Relaxed structures: ZrTi2SnS8

Sheets with different numbers of layers were taken from layered ZrTi2SnS8, stacked as in the bulk. Each sheet stands free in vacuum, and its atoms and in-plane lattice relaxed.

A sheet of ZrTi2SnS8 (Pm), 1 layer, relaxed in PBE+D3(BJ) (GPAW):
12
Lattice="12.2453 0 0 0 3.5222 0 0 0 16.0416" pbc="T T F"
S 11.188 1.761 6.388
S 2.303 0 6.537
S 7.95 0 6.715
S 5.181 1.761 6.821
Zr 0.11 0 7.763
Ti 3.127 1.761 8.027
Sn 9.132 1.761 8.088
Ti 5.99 0 8.337
S 1.082 1.761 9.333
S 3.956 0 9.523
S 10.311 0 9.474
S 7.018 1.761 9.651

A sheet of ZrTi2SnS8 (Pm), 2 layers, relaxed in PBE+D3(BJ) (GPAW):
24
Lattice="12.2414 0 0 0 3.518 0 0 0 21.7066" pbc="T T F"
S 11.201 1.759 6.394
S 2.273 0 6.532
S 7.957 0 6.656
S 5.146 1.759 6.754
Zr 0.108 0 7.798
Ti 3.114 1.759 8.019
Sn 9.127 1.759 8.04
Ti 5.973 0 8.249
S 1.089 1.759 9.356
S 3.969 0 9.485
S 10.278 0 9.46
S 7 1.759 9.565
S 4.968 1.759 12.191
S 8.224 0 12.258
S 1.741 0 12.361
S 11.134 1.759 12.415
Zr 6.095 0 13.61
Ti 9.117 1.759 13.681
Sn 2.869 1.759 13.787
Ti 11.97 0 13.91
S 7.131 1.759 15.119
S 3.996 0 15.227
S 9.986 0 15.166
S 0.725 1.759 15.261
